Relaxed structures: Nb

In pure Nb, every Nb atom was replaced by Mo or Ta. Each began in the structure of Nb, and the atoms and the lattice relaxed within its symmetry.

Nb (Im-3m), relaxed in PBE+SOC (VASP):
{"group": "Im-3m", "cell": {"a": 3.321}, "sites": [["Nb", "2a", 0, 0, 0]]}

Mo (Im-3m), relaxed in PBE+SOC (VASP):
{"group": "Im-3m", "cell": {"a": 3.159}, "sites": [["Mo", "2a", 0, 0, 0]]}

Ta (Im-3m), relaxed in PBE+SOC (VASP):
{"group": "Im-3m", "cell": {"a": 3.32}, "sites": [["Ta", "2a", 0, 0, 0]]}
